Relaxed structures: CsH

In CsH, every H atom was replaced by F, Cl or I. Each began in the structure of CsH, and the atoms and the lattice relaxed within its symmetry.

CsH (Fm-3m), relaxed in revTPSS (VASP):
{"group": "Fm-3m", "cell": {"a": 6.39}, "sites": [["Cs", "4a", 0, 0, 0], ["H", "4b", 0, 0, 0.5]]}

CsF (Fm-3m), relaxed in revTPSS (VASP):
{"group": "Fm-3m", "cell": {"a": 6.073}, "sites": [["Cs", "4a", 0, 0, 0], ["F", "4b", 0, 0, 0.5]]}

CsCl (Fm-3m), relaxed in revTPSS (VASP):
{"group": "Fm-3m", "cell": {"a": 7.065}, "sites": [["Cl", "4b", 0, 0, 0.5], ["Cs", "4a", 0, 0, 0]]}

CsI (Fm-3m), relaxed in revTPSS (VASP):
{"group": "Fm-3m", "cell": {"a": 7.85}, "sites": [["Cs", "4a", 0, 0, 0], ["I", "4b", 0, 0, 0.5]]}
